Monoclinic Pt2AgIrCu4Al12 from first principles

Pt2AgIrCu4Al12 was derived from NiAgCu2Al6 (P3m1; itself made from Cu2Al3 by substitution) by replacing Ni by Pt, then replacing 50% of the Ag by Ir in an ordered pattern.

How was it computed?
PBEsol: plane-wave DFT (our DFT code), gave the structure
HSE06: hybrid DFT (our DFT code), relaxed for itself

Computing times, on virtual CPUs of a shared AMD EPYC server
Method | k-points | One run
PBEsol (our DFT code) | 8×8×8 | 2.5 min on 4 CPUs
r2SCAN (GPAW) | 8×8×8 | not given
HSE06 (our DFT code) | 8×8×8 | 5.1 min on 16 CPUs
One run is the wall time to compute the 20-atom cell from scratch, at fixed geometry with those k-points, plus any analysis of its bands, orbitals and charges, which differs between methods.

HSE06 tends to make a metal's bands too wide and its moments too large, so a GGA is often nearer to measurement. The density of states is a broadened average over interpolated bands, and can be 20% or more from the value at the Fermi level itself.

Where are the atoms?
The crystal is monoclinic, Cm (No. 8), with a = 21.545 Å, b = 4.175 Å, c = 7.242 Å, β = 109.5°. Its sites are Al 2a (0.4999, 0, 0.839), 2a (0.9927, 0, 0.318), 2a (0.5902, 0, 0.239), 2a (0.0925, 0, 0.777), 2a (0.1632, 0, 0.171), 2a (0.6660, 0, 0.663), 2a (0.7494, 0, 0.084), 2a (0.2517, 0, 0.585), 2a (0.8370, 0, 0.503), 2a (0.3359, 0, 0.004), 2a (0.4085, 0, 0.410), 2a (0.9102, 0, 0.906); Pt 2a (0.9599, 0, 0.622), 2a (0.4566, 0, 0.125); Cu 2a (0.7138, 0, 0.382), 2a (0.2135, 0, 0.880), 2a (0.2865, 0, 0.287), 2a (0.7883, 0, 0.788); Ir 2a (0.0411, 0, 0.043); Ag 2a (0.5429, 0, 0.540).

What does the calculation predict?
Formation energy (eV/atom): PBEsol gives −0.460, HSE06 gives −0.525
Volume per atom (Å³): PBEsol gives 15.35, HSE06 gives 15.55
Density of states within 0.4 eV of E_F (states/eV per atom): PBEsol gives 0.20, HSE06 gives 0.16

It has no band gap in PBEsol. It has none in HSE06 either.

What is known of its stability?
At 0 K, the machine-learned potential SevenNet-l3i5 finds no imaginary vibration in a supercell of 40 atoms. Its PBEsol energy of mixing from PtAgCu2Al6 and PtIrCu2Al6 in the P3m1 structure is −8 meV/atom.